Computed properties of Zr2CuP2 (P63/mmc)

Zr2CuP2 was built from Zr2NiAs2 (P63/mmc) by replacing Ni by Cu, then replacing As by P.

Method
r2SCAN: meta-GGA DFT (our DFT code), gave the structure
HSE06: hybrid DFT (our DFT code), relaxed for itself
PBEsol: plane-wave DFT (our DFT code), relaxed for itself
PET-MAD-S 1.6: machine-learned potential, relaxed for itself

Computing times, on virtual CPUs of a shared AMD EPYC server
Method | k-points | One run
r2SCAN (our DFT code) | 9×9×3 | 46 s on 1 CPU
r2SCAN (GPAW) | 9×9×3 | not given
PBEsol (our DFT code) | 9×9×3 | 20 s on 1 CPU
SCAN+rVV10 (VASP) | 9×9×3 | not given
MS2 (GPAW) | 9×9×3 | not given
HSE06 (our DFT code) | 9×9×3 | 89 s on 6 CPUs
PET-MAD-S 1.6 | n/a | under 1 s on 1 CPU
One run is the wall time to compute the 10-atom cell from scratch, at fixed geometry with those k-points, plus any analysis of its bands, orbitals and charges, which differs between methods.

The formation energy's elemental references include orthorhombic P. HSE06 tends to make a metal's bands too wide and its moments too large, so a GGA is often nearer to measurement. The density of states is a broadened average over interpolated bands, and can be 20% or more from the value at the Fermi level itself. A review of the runs doubts the density of states from HSE06 (our DFT code), as the average over energy may be far from the value at the Fermi level itself, and can even change the other way.

Structure
{"space_group": "P63/mmc (No. 194)", "abc_angstrom": [3.8, 3.8, 13.178], "angles": [90, 90, 120], "sites": [["Cu", "2b", 0, 0, 0.25], ["P", "2a", 0, 0, 0], ["P", "2c", 0.3333, 0.6667, 0.25], ["Zr", "4f", 0.6667, 0.3333, 0.1058]]}

Properties
Formation energy (eV/atom): r2SCAN gives −1.162, HSE06 gives −1.162, PBEsol gives −1.138, PET-MAD-S 1.6 gives −1.198
Volume per atom (Å³): r2SCAN gives 16.48, HSE06 gives 16.33, PBEsol gives 16.03, PET-MAD-S 1.6 gives 16.57
Bulk modulus (GPa): PBEsol gives 156, PET-MAD-S 1.6 gives 141
Density of states within 0.4 eV of E_F (states/eV per atom): r2SCAN gives 0.44, HSE06 gives 0.35, PBEsol gives 0.44
Shear modulus (GPa): PBEsol gives 77, PET-MAD-S 1.6 gives 71
Debye temperature from elasticity (K): PBEsol gives 458, PET-MAD-S 1.6 gives 442

It has no band gap in r2SCAN, and the states at the Fermi level are mainly Zr d. It has none in HSE06 either.

Stability
At 0 K, PBEsol finds no imaginary vibration at the zone centre.